Hg2Ba4CoCuO8 (I4/mmm)

Hg2Ba4CoCuO8 was modelled from HgBa2CuO4 (P4/mmm) by replacing 50% of the Cu by Co in an ordered pattern.

How was it computed?
PBEsol: plane-wave DFT (VASP), gave the structure
PET-OMat-S: machine-learned potential, relaxed for itself

Computing times, on virtual CPUs of a shared server
Method | k-points | One run
PBEsol (VASP) | 6×6×6 | 4.4 min on 16 CPUs
PET-OMat-S | n/a | under 1 s on 1 CPU
One run is the wall time to compute the 16-atom cell from scratch, at fixed geometry with those k-points, plus any analysis of its bands, orbitals and charges, which differs between methods.

The density of states is a broadened average over interpolated bands, and can be 20% or more from the value at the Fermi level itself. PBEsol often misses the gap of magnetic compounds like this one. The spins were started parallel, and another order may lie lower.

Where are the atoms?
The crystal is tetragonal, I4/mmm (No. 139), with a = 5.436 Å, c = 19.366 Å. Its sites are O 4e (0, 0, 0.1495), 4e (0, 0, 0.3565), 8h (0.241, 0.241, 0); Co 2a (0, 0, 0); Cu 2b (0, 0, 1/2); Ba 8g (0, 1/2, 0.0998); Hg 4e (0, 0, 0.2528).

What does the calculation predict?
Formation energy (eV/atom): PBEsol gives −1.687
Spin moment per atom (μB): PBEsol gives 0.11
Volume per atom (Å³): PBEsol gives 17.88, PET-OMat-S gives 19.13
Bulk modulus (GPa): PET-OMat-S gives 62
Density of states within 0.4 eV of E_F (states/eV per atom): PBEsol gives 0.38

It has no band gap in PBEsol.

What is known of its stability?
At 0 K, PET-OMat-S finds no imaginary vibration in a supercell of 64 atoms. Its PBEsol energy of mixing from HgBa2CuO4 and HgBa2CoO4 in the P4/mmm structure is +12 meV/atom.